Relaxed structures: Y6Se2S3

In Y6Se2S3, one Y atom in 18 (next to 6 S) was replaced by La, Lu or Hf. All runs used one cell of 33 atoms, in which the atoms and the lattice relaxed.

Y6Se2S3 (C2/m), relaxed in r2SCAN:
{"group": "C2/m", "cell": {"a": 6.795, "b": 3.925, "c": 19.608, "beta": 96.6}, "sites": [["S", "2a", 0, 0, 0], ["S", "4i", 0.2209, 0.5, 0.1633], ["Se", "4i", 0.0557, 0.5, 0.6664], ["Y", "4i", 0.0811, 0, 0.2441], ["Y", "4i", 0.1396, 0.5, 0.9186], ["Y", "4i", 0.191, 0, 0.5721]]}

Y6Se2S3 (C2/m), relaxed in PBEsol:
{"group": "C2/m", "cell": {"a": 6.709, "b": 3.874, "c": 19.334, "beta": 96.63}, "sites": [["S", "2a", 0, 0, 0], ["S", "4i", 0.2211, 0.5, 0.1637], ["Se", "4i", 0.0551, 0.5, 0.6648], ["Y", "4i", 0.0815, 0, 0.2452], ["Y", "4i", 0.1396, 0.5, 0.9188], ["Y", "4i", 0.1912, 0, 0.5727]]}

Y6Se2S3 (C2/m), relaxed in HSE06:
{"group": "C2/m", "cell": {"a": 6.772, "b": 3.912, "c": 19.549, "beta": 96.58}, "sites": [["S", "2a", 0, 0, 0], ["S", "4i", 0.2208, 0.5, 0.163], ["Se", "4i", 0.056, 0.5, 0.6669], ["Y", "4i", 0.0808, 0, 0.2436], ["Y", "4i", 0.1396, 0.5, 0.9188], ["Y", "4i", 0.191, 0, 0.5724]]}

La substituting for Y (next to 6 S) in Y6Se2S3 (C2/m), 1 in 18, relaxed in r2SCAN:
33
Lattice="-0.0009 -6.8234 0.0008 -5.9088 -3.4125 -0.0008 1.9651 -1.1346 -19.5568" pbc="T T T"
Y -3.944 -9.096 -17.965
Y -1.974 -5.684 -17.965
La -0.004 -2.272 -17.967
S -3.876 -6.861 -16.293
S -0.005 -6.742 -16.292
S -2.043 -3.449 -16.293
Y -1.947 -7.975 -14.736
Y -3.973 -4.563 -14.737
Y -0.005 -4.513 -14.736
Se -3.944 -9.096 -13.008
Se -1.975 -5.684 -13.008
Se -0.005 -2.272 -12.969
Y -3.935 -6.827 -11.169
Y -0.005 -6.811 -11.169
Y -1.983 -3.415 -11.17
Y -1.972 -7.96 -8.36
Y -3.939 -4.549 -8.36
Y 0 -4.549 -8.359
Se -3.94 -9.099 -6.535
Se -1.97 -5.686 -6.535
Se 0 -2.274 -6.536
Y -3.938 -6.825 -4.802
Y -0.002 -6.825 -4.801
Y -1.969 -3.41 -4.802
S -1.971 -7.961 -3.246
S -3.939 -4.549 -3.223
S 0 -4.549 -3.222
Y -3.911 -9.081 -1.63
Y -1.971 -5.72 -1.63
Y -0.03 -2.257 -1.63
S -5.84 -10.196 -0.068
S -4.009 -6.784 -0.068
S -1.97 -3.492 -0.068

La substituting for Y (next to 6 S) in Y6Se2S3 (C2/m), 1 in 18, relaxed in PBEsol:
33
Lattice="0.0001 -6.7335 0.0001 -5.8314 -3.3667 -0.0001 1.9432 -1.1219 -19.2886" pbc="T T T"
Y -3.888 -8.978 -17.721
Y -1.945 -5.611 -17.721
La -0.001 -2.244 -17.719
S -3.826 -6.769 -16.063
S -0.001 -6.66 -16.063
S -2.008 -3.403 -16.063
Y -1.919 -7.87 -14.513
Y -3.915 -4.503 -14.513
Y -0.001 -4.458 -14.513
Se -3.889 -8.977 -12.8
Se -1.945 -5.61 -12.8
Se -0.001 -2.244 -12.761
Y -3.881 -6.737 -11.027
Y -0.001 -6.721 -11.027
Y -1.955 -3.372 -11.028
Y -1.943 -7.856 -8.235
Y -3.886 -4.49 -8.233
Y 0.002 -4.49 -8.233
Se -3.886 -8.978 -6.475
Se -1.943 -5.613 -6.475
Se 0 -2.244 -6.476
Y -3.888 -6.733 -4.755
Y 0.002 -6.733 -4.755
Y -1.943 -3.369 -4.755
S -1.943 -7.856 -3.212
S -3.887 -4.489 -3.186
S 0.001 -4.49 -3.186
Y -3.861 -8.963 -1.608
Y -1.944 -5.641 -1.608
Y -0.026 -2.23 -1.608
S -5.768 -10.064 -0.065
S -3.951 -6.697 -0.065
S -1.944 -3.439 -0.065

La substituting for Y (next to 6 S) in Y6Se2S3 (C2/m), 1 in 18, relaxed in HSE06:
33
Lattice="-0.0016 -6.8002 0.0013 -5.8883 -3.4015 -0.0013 1.9557 -1.1291 -19.5037" pbc="T T T"
Y -3.933 -9.064 -17.92
Y -1.97 -5.664 -17.92
La -0.007 -2.263 -17.92
S -3.862 -6.838 -16.254
S -0.008 -6.714 -16.253
S -2.041 -3.438 -16.254
Y -1.94 -7.948 -14.707
Y -3.964 -4.548 -14.709
Y -0.008 -4.493 -14.708
Se -3.934 -9.064 -12.985
Se -1.97 -5.663 -12.985
Se -0.007 -2.263 -12.942
Y -3.921 -6.804 -11.143
Y -0.007 -6.786 -11.143
Y -1.978 -3.403 -11.144
Y -1.967 -7.932 -8.333
Y -3.927 -4.533 -8.333
Y -0.002 -4.533 -8.332
Se -3.928 -9.068 -6.508
Se -1.964 -5.666 -6.508
Se 0 -2.267 -6.509
Y -3.922 -6.804 -4.779
Y -0.005 -6.803 -4.778
Y -1.962 -3.396 -4.779
S -1.965 -7.934 -3.232
S -3.925 -4.534 -3.207
S -0.001 -4.534 -3.206
Y -3.892 -9.047 -1.62
Y -1.964 -5.708 -1.62
Y -0.036 -2.246 -1.621
S -5.817 -10.16 -0.068
S -4 -6.759 -0.068
S -1.963 -3.485 -0.068

Lu substituting for Y (next to 6 S) in Y6Se2S3 (C2/m), 1 in 18, relaxed in r2SCAN:
33
Lattice="-0.001 -6.787 0.001 -5.8772 -3.3944 -0.001 1.9537 -1.128 -19.4344" pbc="T T T"
S -1.928 -7.937 -19.402
S -0.006 -4.479 -19.402
S 1.917 -1.149 -19.402
Y -3.924 -9.047 -17.854
Y -1.965 -5.653 -17.854
Lu -0.005 -2.26 -17.854
S -3.96 -6.764 -16.295
S -0.006 -6.826 -16.294
S -1.928 -3.37 -16.295
Y -1.981 -7.906 -14.711
Y -3.908 -4.513 -14.712
Y -0.006 -4.539 -14.711
Se -3.924 -9.047 -12.96
Se -1.965 -5.653 -12.96
Se -0.005 -2.259 -12.98
Y -3.928 -6.782 -11.129
Y -0.006 -6.789 -11.127
Y -1.96 -3.389 -11.128
Y -1.96 -7.919 -8.318
Y -3.919 -4.525 -8.319
Y -0.001 -4.524 -8.318
Se -3.918 -9.049 -6.478
Se -1.96 -5.657 -6.478
Se -0.001 -2.262 -6.478
Y -3.922 -6.786 -4.732
Y 0.003 -6.785 -4.731
Y -1.959 -3.398 -4.732
S -3.919 -4.525 -3.162
S -0.001 -4.525 -3.161
S -1.96 -7.919 -3.149
Y -3.937 -9.06 -1.564
Y -1.96 -5.636 -1.564
Y 0.017 -2.272 -1.564

Lu substituting for Y (next to 6 S) in Y6Se2S3 (C2/m), 1 in 18, relaxed in PBEsol:
33
Lattice="0 -6.6992 0.0002 -5.8016 -3.3496 -0.0002 1.9327 -1.1159 -19.1739" pbc="T T T"
S -1.901 -7.835 -19.143
S -0.001 -4.427 -19.143
S 1.899 -1.135 -19.143
Y -3.869 -8.931 -17.616
Y -1.935 -5.582 -17.616
Lu -0.001 -2.232 -17.617
S -3.903 -6.679 -16.066
S -0.002 -6.737 -16.066
S -1.902 -3.329 -16.066
Y -1.951 -7.806 -14.493
Y -3.855 -4.457 -14.493
Y -0.002 -4.482 -14.493
Se -3.87 -8.931 -12.756
Se -1.936 -5.582 -12.756
Se -0.002 -2.232 -12.777
Y -3.875 -6.695 -10.99
Y -0.002 -6.704 -10.989
Y -1.931 -3.345 -10.989
Y -1.932 -7.817 -8.196
Y -3.867 -4.467 -8.197
Y 0.001 -4.467 -8.197
Se -3.867 -8.932 -6.422
Se -1.933 -5.583 -6.422
Se 0.001 -2.233 -6.422
Y -3.868 -6.699 -4.689
Y 0.002 -6.699 -4.689
Y -1.933 -3.352 -4.689
S -1.933 -7.816 -3.115
S -3.867 -4.467 -3.129
S 0.001 -4.466 -3.129
Y -3.883 -8.941 -1.541
Y -1.934 -5.565 -1.541
Y 0.015 -2.242 -1.541

Lu substituting for Y (next to 6 S) in Y6Se2S3 (C2/m), 1 in 18, relaxed in HSE06:
33
Lattice="-0.002 -6.7672 0.0015 -5.8596 -3.3853 -0.0015 1.945 -1.1229 -19.391" pbc="T T T"
S -1.93 -7.91 -19.364
S -0.009 -4.47 -19.365
S 1.913 -1.142 -19.365
Y -3.916 -9.02 -17.817
Y -1.962 -5.636 -17.817
Lu -0.008 -2.252 -17.818
S -0.009 -6.798 -16.256
S -3.946 -6.746 -16.258
S -1.931 -3.362 -16.258
Y -1.977 -7.883 -14.682
Y -3.901 -4.5 -14.683
Y -0.009 -4.523 -14.682
Se -0.008 -2.251 -12.956
Se -3.915 -9.02 -12.938
Se -1.962 -5.636 -12.938
Y -3.918 -6.762 -11.107
Y -0.007 -6.769 -11.105
Y -1.955 -3.379 -11.107
Y -1.956 -7.895 -8.294
Y -3.909 -4.511 -8.296
Y -0.004 -4.51 -8.295
Se -3.908 -9.023 -6.455
Se -1.955 -5.641 -6.455
Se -0.002 -2.255 -6.455
Y -3.912 -6.766 -4.714
Y 0.002 -6.765 -4.712
Y -1.954 -3.389 -4.714
S -3.907 -4.513 -3.154
S -0.001 -4.511 -3.152
S -1.955 -7.896 -3.141
Y -3.926 -9.034 -1.562
Y -1.955 -5.62 -1.562
Y 0.016 -2.265 -1.562

Hf substituting for Y (next to 6 S) in Y6Se2S3 (C2/m), 1 in 18, relaxed in r2SCAN:
33
Lattice="-0.0017 -6.7653 0.0006 -5.8581 -3.3841 -0.0006 1.949 -1.1252 -19.4172" pbc="T T T"
S -1.889 -7.931 -19.346
S -0.003 -4.426 -19.344
S 1.879 -1.167 -19.344
Y -3.908 -9.021 -17.841
Y -1.954 -5.638 -17.841
Hf -0.011 -2.249 -17.761
S -0.003 -6.816 -16.318
S -3.958 -6.737 -16.321
S -1.91 -3.356 -16.319
Y -1.975 -7.882 -14.758
Y -3.888 -4.497 -14.757
Y -0.005 -4.533 -14.756
Se -3.909 -9.019 -12.978
Se -1.957 -5.637 -12.978
Se -0.003 -2.254 -13.015
Y -3.912 -6.763 -11.122
Y -0.005 -6.77 -11.122
Y -1.951 -3.378 -11.123
Y -1.954 -7.894 -8.323
Y -3.907 -4.511 -8.321
Y -0.002 -4.51 -8.321
Se -3.909 -9.021 -6.464
Se -1.955 -5.636 -6.464
Se 0 -2.256 -6.464
Y -3.902 -6.769 -4.708
Y -0.007 -6.767 -4.708
Y -1.954 -3.377 -4.709
S -1.954 -7.894 -3.113
S -3.906 -4.511 -3.135
S -0.002 -4.51 -3.134
Y -3.924 -9.03 -1.534
Y -1.955 -5.619 -1.534
Y 0.018 -2.266 -1.533

Hf substituting for Y (next to 6 S) in Y6Se2S3 (C2/m), 1 in 18, relaxed in PBEsol:
33
Lattice="0 -6.6788 -0.0002 -5.784 -3.3394 0.0002 1.929 -1.1137 -19.14" pbc="T T T"
S -1.868 -7.827 -19.071
S 0.001 -4.384 -19.071
S 1.869 -1.148 -19.071
Y -3.855 -8.906 -17.583
Y -1.927 -5.567 -17.583
Hf -0.001 -2.226 -17.576
S 0.001 -6.746 -16.078
S -3.914 -6.645 -16.078
S -1.869 -3.307 -16.078
Y -1.952 -7.778 -14.514
Y 0 -4.483 -14.513
Y -3.83 -4.438 -14.513
Se -3.855 -8.905 -12.755
Se -1.928 -5.566 -12.755
Se 0.001 -2.227 -12.799
Y -3.863 -6.675 -10.975
Y -0.001 -6.688 -10.976
Y -1.92 -3.334 -10.976
Y -1.926 -7.793 -8.19
Y -3.855 -4.453 -8.19
Y 0.001 -4.453 -8.19
Se -3.857 -8.906 -6.404
Se -1.928 -5.564 -6.404
Se 0.002 -2.228 -6.405
Y -3.851 -6.682 -4.667
Y -0.004 -6.682 -4.668
Y -1.928 -3.334 -4.667
S -1.927 -7.792 -3.071
S -3.856 -4.453 -3.101
S 0 -4.453 -3.101
Y -3.878 -8.918 -1.499
Y -1.928 -5.541 -1.499
Y 0.022 -2.239 -1.499

Hf substituting for Y (next to 6 S) in Y6Se2S3 (C2/m), 1 in 18, relaxed in HSE06:
33
Lattice="-0.0001 -6.7432 -0.0001 -5.8397 -3.3717 0.0001 1.9469 -1.124 -19.3595" pbc="T T T"
S -1.881 -7.905 -19.291
S 0.002 -4.417 -19.289
S 1.88 -1.164 -19.289
Y -3.89 -8.993 -17.792
Y -1.944 -5.621 -17.792
Hf -0.01 -2.242 -17.71
S 0.001 -6.787 -16.272
S -3.935 -6.719 -16.275
S -1.908 -3.351 -16.272
Y -1.96 -7.859 -14.726
Y -3.878 -4.485 -14.723
Y -0.002 -4.514 -14.723
Se -3.894 -8.99 -12.951
Se -1.947 -5.619 -12.951
Se 0 -2.248 -12.984
Y -3.894 -6.743 -11.093
Y -0.003 -6.748 -11.093
Y -1.944 -3.367 -11.093
Y -1.945 -7.868 -8.293
Y -3.893 -4.496 -8.29
Y 0 -4.496 -8.29
Se -3.894 -8.992 -6.435
Se -1.946 -5.619 -6.435
Se 0.003 -2.249 -6.434
Y -3.886 -6.747 -4.685
Y -0.005 -6.746 -4.686
Y -1.946 -3.366 -4.686
S -1.945 -7.868 -3.1
S -3.892 -4.496 -3.119
S 0 -4.496 -3.12
Y -3.907 -8.999 -1.525
Y -1.947 -5.603 -1.525
Y 0.017 -2.257 -1.525
